Relaxed structures: Ca2In2O5

In Ca2In2O5, every In atom was replaced by Sc or Ga. Each began in the structure of Ca2In2O5, and the atoms and the lattice relaxed within its symmetry.

Ca2Ga2O5 (Ima2), relaxed in PBE:
{"group": "Ima2", "cell": {"a": 14.691, "b": 5.644, "c": 5.428}, "sites": [["Ca", "8c", 0.1076, 0.5286, 0.993], ["Ga", "4a", 0, 0, 0.0066], ["Ga", "4b", 0.25, 0.0705, 0.9624], ["O", "4b", 0.25, 0.1232, 0.612], ["O", "8c", 0.0153, 0.2451, 0.7552], ["O", "8c", 0.1417, 0.5739, 0.5432]]}

Ca2Ga2O5 (Ima2), held on the lattice of Ca2In2O5, relaxed in PBE:
{"group": "Ima2", "cell": {"a": 15.228, "b": 5.933, "c": 5.824}, "sites": [["Ca", "8c", 0.1082, 0.5428, 0.9748], ["Ga", "4a", 0, 0, 0.9997], ["Ga", "4b", 0.25, 0.0805, 0.9627], ["O", "4b", 0.25, 0.1302, 0.6247], ["O", "8c", 0.0089, 0.2486, 0.2702], ["O", "8c", 0.1436, 0.5659, 0.5435]]}
